Relaxed structures: Mg7In

In Mg7In, one In atom in 8 was replaced by Ga, Sn or Pb. All runs used one cell of 64 atoms, in which the atoms and the lattice relaxed.

Mg7In (Fm-3m), relaxed in BEEF-vdW (VASP):
{"group": "Fm-3m", "cell": {"a": 9.044}, "sites": [["In", "4b", 0, 0, 0.5], ["Mg", "4a", 0, 0, 0], ["Mg", "24d", 0, 0.25, 0.25]]}

Mg7In (Fm-3m), relaxed in HSEsol (our DFT code):
{"group": "Fm-3m", "cell": {"a": 8.962}, "sites": [["In", "4b", 0, 0, 0.5], ["Mg", "4a", 0, 0, 0], ["Mg", "24d", 0, 0.25, 0.25]]}

Mg7In (Fm-3m), relaxed in HSE06 (our DFT code):
{"group": "Fm-3m", "cell": {"a": 9.019}, "sites": [["In", "4b", 0, 0, 0.5], ["Mg", "4a", 0, 0, 0], ["Mg", "24d", 0, 0.25, 0.25]]}

Ga substituting for In in Mg7In (Fm-3m), 1 in 8, relaxed in r2SCAN (our DFT code):
{"group": "Fm-3m", "cell": {"a": 17.906}, "sites": [["Ga", "4b", 0, 0, 0.5], ["In", "4a", 0, 0, 0], ["In", "24d", 0, 0.25, 0.25], ["Mg", "8c", 0.25, 0.25, 0.25], ["Mg", "24e", 0, 0, 0.2501], ["Mg", "48h", 0, 0.1249, 0.1249], ["Mg", "48i", 0, 0.1232, 0.3768], ["Mg", "96k", 0.1248, 0.1248, 0.2503]]}

Ga substituting for In in Mg7In (Fm-3m), 1 in 8, relaxed in PBEsol (our DFT code):
{"group": "Fm-3m", "cell": {"a": 17.881}, "sites": [["Ga", "4b", 0, 0, 0.5], ["In", "4a", 0, 0, 0], ["In", "24d", 0, 0.25, 0.25], ["Mg", "8c", 0.25, 0.25, 0.25], ["Mg", "24e", 0, 0, 0.2501], ["Mg", "48h", 0, 0.125, 0.125], ["Mg", "48i", 0, 0.1232, 0.3768], ["Mg", "96k", 0.1248, 0.1248, 0.2503]]}

Ga substituting for In in Mg7In (Fm-3m), 1 in 8, relaxed in BEEF-vdW (VASP):
{"group": "Fm-3m", "cell": {"a": 18.054}, "sites": [["Ga", "4b", 0, 0, 0.5], ["In", "4a", 0, 0, 0], ["In", "24d", 0, 0.25, 0.25], ["Mg", "8c", 0.25, 0.25, 0.25], ["Mg", "24e", 0, 0, 0.25], ["Mg", "48h", 0, 0.125, 0.125], ["Mg", "48i", 0, 0.1231, 0.3769], ["Mg", "96k", 0.1248, 0.1248, 0.2503]]}

Ga substituting for In in Mg7In (Fm-3m), 1 in 8, relaxed in HSEsol (our DFT code):
{"group": "Fm-3m", "cell": {"a": 17.89}, "sites": [["Ga", "4b", 0, 0, 0.5], ["In", "4a", 0, 0, 0], ["In", "24d", 0, 0.25, 0.25], ["Mg", "8c", 0.25, 0.25, 0.25], ["Mg", "24e", 0, 0, 0.2501], ["Mg", "48h", 0, 0.1249, 0.1249], ["Mg", "48i", 0, 0.1232, 0.3768], ["Mg", "96k", 0.1248, 0.1248, 0.2502]]}

Ga substituting for In in Mg7In (Fm-3m), 1 in 8, relaxed in HSE06 (our DFT code):
{"group": "Fm-3m", "cell": {"a": 18.004}, "sites": [["Ga", "4b", 0, 0, 0.5], ["In", "4a", 0, 0, 0], ["In", "24d", 0, 0.25, 0.25], ["Mg", "8c", 0.25, 0.25, 0.25], ["Mg", "24e", 0, 0, 0.2501], ["Mg", "48h", 0, 0.1249, 0.1249], ["Mg", "48i", 0, 0.1232, 0.3768], ["Mg", "96k", 0.1248, 0.1248, 0.2503]]}

Sn substituting for In in Mg7In (Fm-3m), 1 in 8, relaxed in r2SCAN (our DFT code):
{"group": "Fm-3m", "cell": {"a": 17.94}, "sites": [["In", "4a", 0, 0, 0], ["In", "24d", 0, 0.25, 0.25], ["Mg", "8c", 0.25, 0.25, 0.25], ["Mg", "24e", 0, 0, 0.2499], ["Mg", "48h", 0, 0.1248, 0.1248], ["Mg", "48i", 0, 0.125, 0.375], ["Mg", "96k", 0.1249, 0.1249, 0.2499], ["Sn", "4b", 0, 0, 0.5]]}

Sn substituting for In in Mg7In (Fm-3m), 1 in 8, relaxed in PBEsol (our DFT code):
{"group": "Fm-3m", "cell": {"a": 17.915}, "sites": [["In", "4a", 0, 0, 0], ["In", "24d", 0, 0.25, 0.25], ["Mg", "8c", 0.25, 0.25, 0.25], ["Mg", "24e", 0, 0, 0.25], ["Mg", "48h", 0, 0.1248, 0.1248], ["Mg", "48i", 0, 0.125, 0.375], ["Mg", "96k", 0.125, 0.125, 0.25], ["Sn", "4b", 0, 0, 0.5]]}

Sn substituting for In in Mg7In (Fm-3m), 1 in 8, relaxed in BEEF-vdW (VASP):
{"group": "Fm-3m", "cell": {"a": 18.089}, "sites": [["In", "4a", 0, 0, 0], ["In", "24d", 0, 0.25, 0.25], ["Mg", "8c", 0.25, 0.25, 0.25], ["Mg", "24e", 0, 0, 0.2498], ["Mg", "48h", 0, 0.1248, 0.1248], ["Mg", "48i", 0, 0.1249, 0.3751], ["Mg", "96k", 0.1249, 0.1249, 0.25], ["Sn", "4b", 0, 0, 0.5]]}

Sn substituting for In in Mg7In (Fm-3m), 1 in 8, relaxed in HSEsol (our DFT code):
{"group": "Fm-3m", "cell": {"a": 17.921}, "sites": [["In", "4a", 0, 0, 0], ["In", "24d", 0, 0.25, 0.25], ["Mg", "8c", 0.25, 0.25, 0.25], ["Mg", "24e", 0, 0, 0.2499], ["Mg", "48h", 0, 0.1248, 0.1248], ["Mg", "48i", 0, 0.1249, 0.3751], ["Mg", "96k", 0.1249, 0.1249, 0.25], ["Sn", "4b", 0, 0, 0.5]]}

Sn substituting for In in Mg7In (Fm-3m), 1 in 8, relaxed in HSE06 (our DFT code):
{"group": "Fm-3m", "cell": {"a": 18.035}, "sites": [["In", "4a", 0, 0, 0], ["In", "24d", 0, 0.25, 0.25], ["Mg", "8c", 0.25, 0.25, 0.25], ["Mg", "24e", 0, 0, 0.2498], ["Mg", "48h", 0, 0.1248, 0.1248], ["Mg", "48i", 0, 0.1248, 0.3752], ["Mg", "96k", 0.1249, 0.1249, 0.25], ["Sn", "4b", 0, 0, 0.5]]}

Pb substituting for In in Mg7In (Fm-3m), 1 in 8, relaxed in r2SCAN (our DFT code):
{"group": "Fm-3m", "cell": {"a": 17.959}, "sites": [["In", "4a", 0, 0, 0], ["In", "24d", 0, 0.25, 0.25], ["Mg", "8c", 0.25, 0.25, 0.25], ["Mg", "24e", 0, 0, 0.2501], ["Mg", "48h", 0, 0.1249, 0.1249], ["Mg", "48i", 0, 0.1262, 0.3738], ["Mg", "96k", 0.1251, 0.1251, 0.2498], ["Pb", "4b", 0, 0, 0.5]]}

Pb substituting for In in Mg7In (Fm-3m), 1 in 8, relaxed in PBEsol (our DFT code):
{"group": "Fm-3m", "cell": {"a": 17.934}, "sites": [["In", "4a", 0, 0, 0], ["In", "24d", 0, 0.25, 0.25], ["Mg", "8c", 0.25, 0.25, 0.25], ["Mg", "24e", 0, 0, 0.2501], ["Mg", "48h", 0, 0.1249, 0.1249], ["Mg", "48i", 0, 0.1262, 0.3738], ["Mg", "96k", 0.1251, 0.1251, 0.2497], ["Pb", "4b", 0, 0, 0.5]]}

Pb substituting for In in Mg7In (Fm-3m), 1 in 8, relaxed in BEEF-vdW (VASP):
{"group": "Fm-3m", "cell": {"a": 18.113}, "sites": [["In", "4a", 0, 0, 0], ["In", "24d", 0, 0.25, 0.25], ["Mg", "8c", 0.25, 0.25, 0.25], ["Mg", "24e", 0, 0, 0.2501], ["Mg", "48h", 0, 0.1249, 0.1249], ["Mg", "48i", 0, 0.1263, 0.3737], ["Mg", "96k", 0.1251, 0.1251, 0.2498], ["Pb", "4b", 0, 0, 0.5]]}

Pb substituting for In in Mg7In (Fm-3m), 1 in 8, relaxed in HSEsol (our DFT code):
{"group": "Fm-3m", "cell": {"a": 17.939}, "sites": [["In", "4a", 0, 0, 0], ["In", "24d", 0, 0.25, 0.25], ["Mg", "8c", 0.25, 0.25, 0.25], ["Mg", "24e", 0, 0, 0.2501], ["Mg", "48h", 0, 0.1248, 0.1248], ["Mg", "48i", 0, 0.1261, 0.3739], ["Mg", "96k", 0.1251, 0.1251, 0.2498], ["Pb", "4b", 0, 0, 0.5]]}

Pb substituting for In in Mg7In (Fm-3m), 1 in 8, relaxed in HSE06 (our DFT code):
{"group": "Fm-3m", "cell": {"a": 18.055}, "sites": [["In", "4a", 0, 0, 0], ["In", "24d", 0, 0.25, 0.25], ["Mg", "8c", 0.25, 0.25, 0.25], ["Mg", "24e", 0, 0, 0.2501], ["Mg", "48h", 0, 0.1248, 0.1248], ["Mg", "48i", 0, 0.1261, 0.3739], ["Mg", "96k", 0.1251, 0.1251, 0.2498], ["Pb", "4b", 0, 0, 0.5]]}
